Relaxed structures: Ga3AlN2P2

Biaxial strain was applied to Ga3AlN2P2 in the (11-20) plane. Positive strain is tensile. The atoms and the rest of the lattice relaxed, so that the only stress is the imposed one.

Ga3AlN2P2 (P3m1), -2% biaxial strain in the (11-20) plane, relaxed in PBEsol (VASP):
{"group": "Cm", "cell": {"a": 5.944, "b": 3.561, "c": 11.42, "beta": 90.0}, "sites": [["Al", "2a", 0.3326, 0, 0.9776], ["Ga", "2a", 0.1642, 0.5, 0.2665], ["Ga", "2a", 0.1649, 0.5, 0.7685], ["Ga", "2a", 0.3319, 0, 0.4812], ["N", "2a", 0.3302, 0, 0.3121], ["N", "2a", 0.3308, 0, 0.8137], ["P", "2a", 0.1725, 0.5, 0.5659], ["P", "2a", 0.1728, 0.5, 0.0644]]}

Ga3AlN2P2 (P3m1), -1% biaxial strain in the (11-20) plane, relaxed in PBEsol (VASP):
{"group": "Cm", "cell": {"a": 6.005, "b": 3.532, "c": 11.537, "beta": 90.0}, "sites": [["Al", "2a", 0.3327, 0, 0.9774], ["Ga", "2a", 0.1656, 0.5, 0.266], ["Ga", "2a", 0.1658, 0.5, 0.768], ["Ga", "2a", 0.3325, 0, 0.4809], ["N", "2a", 0.3321, 0, 0.3127], ["N", "2a", 0.3323, 0, 0.8144], ["P", "2a", 0.1694, 0.5, 0.566], ["P", "2a", 0.1695, 0.5, 0.0646]]}

Ga3AlN2P2 (P3m1), +1% biaxial strain in the (11-20) plane, relaxed in PBEsol (VASP):
{"group": "Cm", "cell": {"a": 6.126, "b": 3.473, "c": 11.77, "beta": 90.0}, "sites": [["Al", "2a", 0.166, 0.5, 0.0232], ["Ga", "2a", 0.1658, 0.5, 0.5199], ["Ga", "2a", 0.3321, 0, 0.7344], ["Ga", "2a", 0.3323, 0, 0.2327], ["N", "2a", 0.1657, 0.5, 0.6863], ["N", "2a", 0.1659, 0.5, 0.1845], ["P", "2a", 0.336, 0, 0.4339], ["P", "2a", 0.3362, 0, 0.9351]]}

Ga3AlN2P2 (P3m1), +2% biaxial strain in the (11-20) plane, relaxed in PBEsol (VASP):
{"group": "Cm", "cell": {"a": 6.187, "b": 3.448, "c": 11.886, "beta": 90.0}, "sites": [["Al", "2a", 0.1657, 0.5, 0.0234], ["Ga", "2a", 0.1654, 0.5, 0.5202], ["Ga", "2a", 0.3306, 0, 0.7345], ["Ga", "2a", 0.331, 0, 0.233], ["N", "2a", 0.165, 0.5, 0.6857], ["N", "2a", 0.1655, 0.5, 0.184], ["P", "2a", 0.3383, 0, 0.434], ["P", "2a", 0.3386, 0, 0.9351]]}

Ga3AlN2P2 (P3m1), +2% biaxial strain in the (11-20) plane, other dimensions held, relaxed in PBEsol (VASP):
{"group": "Cm", "cell": {"a": 6.187, "b": 3.502, "c": 11.886, "beta": 90.0}, "sites": [["Al", "2a", 0.1661, 0.5, 0.023], ["Ga", "2a", 0.1659, 0.5, 0.5199], ["Ga", "2a", 0.3317, 0, 0.7345], ["Ga", "2a", 0.3319, 0, 0.2327], ["N", "2a", 0.1659, 0.5, 0.6857], ["N", "2a", 0.1662, 0.5, 0.1839], ["P", "2a", 0.3362, 0, 0.4345], ["P", "2a", 0.3363, 0, 0.9357]]}
